Crystal record: PbHg5Se6 (C2/m)

This crystal was built from PbSn5Se6 (C2/m) by replacing Sn by Hg.

How was it computed?
Structure relaxed by PBEsol in the program VASP. Relaxed separately: the machine-learned potential MACE-MPA-0 and r2SCAN (VASP).

Computing times, on virtual CPUs of a shared AMD EPYC server
Method | k-points | One run
PBEsol (VASP) | 4×4×4 | 3.3 min on 1 CPU
r2SCAN (VASP) | 4×4×4 | 5 min on 2 CPUs
HSE06 (VASP) | 2×2×2 | 9.9 min on 2 CPUs
M06-SX (VASP) | 2×2×2 | 9.8 min on 2 CPUs
MACE-MPA-0 | n/a | under 1 s on 1 CPU
One run is the wall time to compute the 12-atom cell from scratch, at fixed geometry with those k-points, plus any analysis of its bands, orbitals and charges, which differs between methods.

A machine-learned potential finds that this structure, once disturbed, distorts and gains at least 50 meV per atom.

Where are the atoms?
data_PbHg5Se6
_symmetry_space_group_name_H-M 'C2/m'
_symmetry_Int_Tables_number 12
_cell_length_a 7.034
_cell_length_b 12.168
_cell_length_c 7.034
_cell_angle_alpha 90
_cell_angle_beta 109.39
_cell_angle_gamma 90
loop_
_atom_site_label
_atom_site_fract_x
_atom_site_fract_y
_atom_site_fract_z
Se1 0.7442 0 0.2552
Se2 0.2583 0.1708 0.2555
Hg1 0 0.5 0.5
Hg2 0 0.3318 0
Hg3 0 0.1616 0.5
Pb1 0 0 0

What does the calculation predict?
Formation energy (eV/atom): PBEsol gives −0.179, MACE-MPA-0 gives −0.168, r2SCAN gives −0.214
Volume per atom (Å³): PBEsol gives 23.66, MACE-MPA-0 gives 26.85, r2SCAN gives 25.63
Bulk modulus (GPa): PBEsol gives 65
Shear modulus (GPa): PBEsol gives 22
Debye temperature from elasticity (K): PBEsol gives 173
Highest TO phonon at Γ (cm⁻¹): PBEsol gives 145, MACE-MPA-0 gives 182, r2SCAN gives 190

It has no band gap in PBEsol.

What is known of its stability?
At 0 K, PBEsol finds no imaginary vibration at the zone centre, though BEEF-vdW in the program VASP finds it unstable against strain.